Relaxed structures: Ag3SbS3

Biaxial strain was applied to Ag3SbS3 in the (0001) plane. Positive strain is tensile. The atoms and the rest of the lattice relaxed, so that the only stress is the imposed one.

Ag3SbS3 (R3c), -0.8% biaxial strain in the (0001) plane, relaxed in PBEsol (VASP):
{"group": "R3c", "cell": {"a": 10.553, "c": 9.244}, "sites": [["Ag", "18b", 0.0336, 0.279, 0.6973], ["S", "18b", 0.2063, 0.4364, 0.0387], ["Sb", "6a", 0, 0, 0.0181]]}

Ag3SbS3 (R3c), -1.6% biaxial strain in the (0001) plane, relaxed in PBEsol (VASP):
{"group": "R3c", "cell": {"a": 10.468, "c": 9.37}, "sites": [["Ag", "18b", 0.0337, 0.2764, 0.6971], ["S", "18b", 0.2055, 0.4353, 0.039], ["Sb", "6a", 0, 0, 0.0176]]}

Ag3SbS3 (R3c), -2.4% biaxial strain in the (0001) plane, relaxed in PBEsol (VASP):
{"group": "R3c", "cell": {"a": 10.382, "c": 9.494}, "sites": [["Ag", "18b", 0.0336, 0.2739, 0.6969], ["S", "18b", 0.2048, 0.4342, 0.0394], ["Sb", "6a", 0, 0, 0.0171]]}

Ag3SbS3 (R3c), -2.4% biaxial strain in the (0001) plane, other dimensions held, relaxed in PBEsol (VASP):
{"group": "R3c", "cell": {"a": 10.382, "c": 9.118}, "sites": [["Ag", "18b", 0.0368, 0.2742, 0.6966], ["S", "18b", 0.2008, 0.4363, 0.0374], ["Sb", "6a", 0, 0, 0.0239]]}
